Relaxed structures: CoFe

Films of CoFe with (010) faces were cut to different thicknesses. Each has the bulk's composition, and bare surfaces. Indices refer to the conventional cell of the ordered crystal (Cmmm). On the cubic axes of the simpler crystal in which Fe and Co aren't told apart, (010) is of the type {110}. The in-plane lattice was held at the bulk's, and all atoms relaxed.

The (010) surface of CoFe (Cmmm), 4.0 Å film, spin-polarized, relaxed in PBE (GPAW):
4
Lattice="4.0124 0 0 0 2.8353 0 0 0 15.0213" pbc="T T F"
Fe 2.006 0 6.476
Co 0 1.418 6.583
Co 0 0 8.439
Fe 2.006 1.418 8.546

The (010) surface of CoFe (Cmmm), 12.1 Å film, spin-polarized, relaxed in PBE (GPAW):
12
Lattice="4.0124 0 0 0 2.8353 0 0 0 23.1063" pbc="T T F"
Fe 2.006 0 6.432
Co 0 1.418 6.598
Co 0 0 8.519
Fe 2.006 1.418 8.493
Fe 2.006 0 10.53
Co 0 1.418 10.545
Co 0 0 12.561
Fe 2.006 1.418 12.576
Fe 2.006 0 14.613
Co 0 1.418 14.588
Co 0 0 16.508
Fe 2.006 1.418 16.674

The (010) surface of CoFe (Cmmm), 16.2 Å film, spin-polarized, relaxed in PBE (GPAW):
16
Lattice="4.0124 0 0 0 2.8353 0 0 0 27.1489" pbc="T T F"
Fe 2.006 0 6.418
Co 0 1.418 6.589
Co 0 0 8.51
Fe 2.006 1.418 8.481
Fe 2.006 0 10.524
Co 0 1.418 10.538
Co 0 0 12.562
Fe 2.006 1.418 12.56
Fe 2.006 0 14.589
Co 0 1.418 14.587
Co 0 0 16.611
Fe 2.006 1.418 16.625
Co 0 1.418 18.639
Fe 2.006 0 18.668
Co 0 0 20.56
Fe 2.006 1.418 20.731
